Relaxed structures: SnAsSe3

Sheets with different numbers of (0001) layers were taken from layered SnAsSe3, stacked as in the bulk. Indices refer to the conventional cell of the ordered crystal (R-3). Each sheet stands free in vacuum, and its atoms and in-plane lattice relaxed.

SnAsSe3 (R-3), relaxed in rev-vdW-DF2 (VASP):
{"group": "R-3", "cell": {"a": 6.95, "c": 20.432}, "sites": [["As", "6c", 0, 0, 0.4388], ["Se", "18f", 0.0304, 0.6211, 0.7435], ["Sn", "6c", 0, 0, 0.1877]]}

A sheet of SnAsSe3 (R-3), 1 layer, relaxed in rev-vdW-DF2 (VASP):
10
Lattice="6.9342 0 0 -3.4671 6.0052 0 0 0 16.6681" pbc="T T F"
Se -0.668 1.777 6.524
Se 2.262 4.539 6.524
Se -1.594 5.695 6.524
As 0 4.003 7.086
Sn 3.467 2.002 7.879
Sn 0 0 8.789
As 0 4.003 9.582
Se 4.135 0.225 10.144
Se 1.594 2.312 10.144
Se 4.672 3.468 10.144

A sheet of SnAsSe3 (R-3), 2 layers, relaxed in rev-vdW-DF2 (VASP):
20
Lattice="6.9367 0 0 -3.4684 6.0074 0 0 0 23.4785" pbc="T T F"
Se -0.692 1.778 6.5
Se 2.275 4.519 6.5
Se -1.583 5.718 6.5
As 0 4.005 7.034
Sn 3.468 2.002 7.877
Sn 0 0 8.777
As 0 4.005 9.532
Se 4.163 0.193 10.14
Se 1.554 2.305 10.14
Se 4.688 3.509 10.14
Se 2.249 0.496 13.338
Se 5.383 1.7 13.338
Se 2.773 3.812 13.338
As 0 0 13.946
Sn 0 4.005 14.702
Sn 3.468 2.002 15.601
As 0 0 16.444
Se 0.692 2.227 16.979
Se -1.885 4.295 16.979
Se 1.194 5.493 16.979
